Relaxed structures: Fe2Pt3PdNi2

In Fe2Pt3PdNi2, every Pd atom was replaced by Mn, Co or Au. Each began in the structure of Fe2Pt3PdNi2, and the atoms and the lattice relaxed within its symmetry.

Fe2Pt3CoNi2 (Pmm2), spin-polarized, relaxed in PBEsol (VASP):
{"group": "Pmm2", "cell": {"a": 3.678, "b": 3.7, "c": 7.387}, "sites": [["Co", "1b", 0, 0.5, 0.7407], ["Fe", "1a", 0, 0, 0.502], ["Fe", "1a", 0, 0, 0.9975], ["Ni", "1b", 0, 0.5, 0.2594], ["Ni", "1d", 0.5, 0.5, 0.5007], ["Pt", "1c", 0.5, 0, 0.2613], ["Pt", "1c", 0.5, 0, 0.7388], ["Pt", "1d", 0.5, 0.5, 0.9997]]}
